Crystal record: HgCd2SeTe2 (P3m1)

This crystal was modelled from HgZn2SeTe2 (P3m1; itself made from ZnTe by substitution) by replacing Zn by Cd.

Structure relaxed by PBEsol in the program VASP. Also run on that structure: the hybrid HSE06 (PySCF) and mBJ (VASP). Relaxed separately: the machine-learned potential SevenNet-l3i5.

Computing times, on virtual CPUs of a shared server
Method | k-points | One run
PBEsol (VASP) | 7×7×2 | not given
mBJ (VASP) | 7×7×2 | not given
HSE06 (PySCF) | 4×4×1 | 41 min on 1 CPU
SevenNet-l3i5 | n/a | under 1 s on 1 CPU
One run is the wall time to compute the 6-atom cell from scratch, at fixed geometry with those k-points, plus any analysis of its bands, orbitals and charges, which differs between methods.

Spin-orbit coupling is left out of the properties listed below, though the crystal holds Hg and Te.

The crystal is trigonal (P3m1). Its primitive cell in extended XYZ format, in Å:
6
Lattice="2.2549 3.9056 0 -4.5098 0 0 0 0 11.0192" pbc="T T T"
Cd -2.255 1.302 9.028
Cd 0 0 5.652
Se 0 0 8.294
Te 0 2.604 4.651
Te -2.255 1.302 0.83
Hg 0 2.604 1.848

Hg has 4 Te at 2.80 Å.

Property | Method and value
Band gap (eV) | PBEsol gives 0.00, HSE06 gives 0.25, mBJ gives 0.76
Formation energy (eV/atom) | PBEsol gives −0.343, SevenNet-l3i5 gives −0.407
Volume per atom (Å³) | PBEsol gives 32.35, SevenNet-l3i5 gives 34.43
Bulk modulus (GPa) | SevenNet-l3i5 gives 36
Harmonic-mean electron mass (m_e) | mBJ gives 0.092
Harmonic-mean hole mass (m_e) | mBJ gives 0.21

It has no band gap in PBEsol.

At 0 K, SevenNet-l3i5 finds no imaginary vibration in a supercell of 24 atoms.